Hf3Ti4N7 (I4mm)

The starting structure is that of TiN (Fm-3m), with 3/7 of the Ti replaced by Hf in one ordered arrangement.

How was it computed?
Structure relaxed by r2SCAN in our DFT code. Relaxed separately: the machine-learned potential PET-OMat-S, the hybrid HSE06 (our DFT code) and the hybrid HSE12s (our DFT code).

Computing times, on virtual CPUs of a shared AMD EPYC server
Method | k-points | One run
r2SCAN (our DFT code) | 10×10×10 | 2.8 min on 1 CPU
r2SCAN (VASP) | 10×10×10 | not given
OFR2 (VASP) | 10×10×10 | not given
r2SCAN+SOC (our DFT code) | 10×10×10 | 1.8 min on 6 CPUs
HSE06 (our DFT code) | 10×10×10 | 87 s on 16 CPUs
HSE12s (our DFT code) | 10×10×10 | 1.7 min on 16 CPUs
PET-OMat-S | n/a | under 1 s on 1 CPU
One run is the wall time to compute the 14-atom cell from scratch, at fixed geometry with those k-points, plus any analysis of its bands, orbitals and charges, which differs between methods.

HSE06 tends to make a metal's bands too wide and its moments too large, so a GGA is often nearer to measurement. HSE12s tends to make a metal's bands too wide and its moments too large, so a GGA is often nearer to measurement. HSE12s is a refit of the screened hybrid HSE06, with more exact exchange of half the range. The density of states is a broadened average over interpolated bands, and can be 20% or more from the value at the Fermi level itself.

Where are the atoms?
The crystal is tetragonal, I4mm (No. 107), with a = 3.100 Å, c = 30.668 Å. Its sites are N 2a (0, 0, 0.0707), 2a (0, 0, 0.6395), 2a (0, 0, 0.2118), 2a (0, 0, 0.7853), 2a (0, 0, 0.3591), 2a (0, 0, 0.9312), 2a (0, 0, 0.5024); Ti 2a (0, 0, 0.0047), 2a (0, 0, 0.5711), 2a (0, 0, 0.1370), 2a (0, 0, 0.8583); Hf 2a (0, 0, 0.7097), 2a (0, 0, 0.2886), 2a (0, 0, 0.4305).

What is known of its stability?
At 0 K, PBEsol in our DFT code finds no imaginary vibration at the zone centre.

What does the calculation predict?
Property | Method and value
Formation energy (eV/atom) | r2SCAN gives −1.895, PET-OMat-S gives −1.777, HSE06 gives −1.766
Bulk modulus (GPa) | PET-OMat-S gives 255
Density of states within 0.4 eV of E_F (states/eV per atom) | r2SCAN gives 0.39, HSE06 gives 0.32, HSE12s gives 0.32